Trigonal Mo3VSeTe7 from first principles

The starting structure is that of MoTe2 (P6_3/mmc), with 1/4 of the Mo replaced by V and 1/8 of the Te replaced by Se in one ordered arrangement.

Structure relaxed by r2SCAN+rVV10 in the program VASP. Relaxed separately: rev-vdW-DF2 (VASP).

Computing times, on virtual CPUs of a shared Intel Xeon server
Method | k-points | One run
r2SCAN+rVV10 (VASP) | 11×11×1 | 5.1 min on 16 CPUs
rev-vdW-DF2 (VASP) | 11×11×1 | 4.3 min on 16 CPUs
LAK (VASP) | 11×11×1 | 37 min on 4 CPUs
One run is the wall time to compute the 12-atom cell from scratch, at fixed geometry with those k-points, plus any analysis of its bands, orbitals and charges, which differs between methods.

Spin-orbit coupling is left out of the properties listed below, though the crystal holds Te. The spins were started parallel, and another order may lie lower.

Property | Method and value
Band gap (eV) | r2SCAN+rVV10 gives 0.06, rev-vdW-DF2 gives 0.00
Formation energy (eV/atom) | r2SCAN+rVV10 gives −0.369
Spin moment per atom (μB) | r2SCAN+rVV10 gives 0.08, rev-vdW-DF2 gives 0.07
Volume per atom (Å³) | r2SCAN+rVV10 gives 25.20, rev-vdW-DF2 gives 24.64

The r2SCAN+rVV10 gap is so narrow that the bands may be crossed or inverted.

data_Mo3VSeTe7
_symmetry_space_group_name_H-M 'P3m1'
_symmetry_Int_Tables_number 156
_cell_length_a 3.529
_cell_length_b 3.529
_cell_length_c 28.028
_cell_angle_alpha 90
_cell_angle_beta 90
_cell_angle_gamma 120
loop_
_atom_site_label
_atom_site_fract_x
_atom_site_fract_y
_atom_site_fract_z
V1 0.3333 0.6667 0.3738
Se1 0 0 0.9379
Mo1 0.3333 0.6667 0.8818
Mo2 0 0 0.6268
Mo3 0 0 0.1206
Te1 0.3333 0.6667 0.6911
Te2 0 0 0.8169
Te3 0.3333 0.6667 0.5624
Te4 0.3333 0.6667 0.1849
Te5 0 0 0.4365
Te6 0 0 0.3111
Te7 0.3333 0.6667 0.0563

V has 6 Te at 2.69 Å.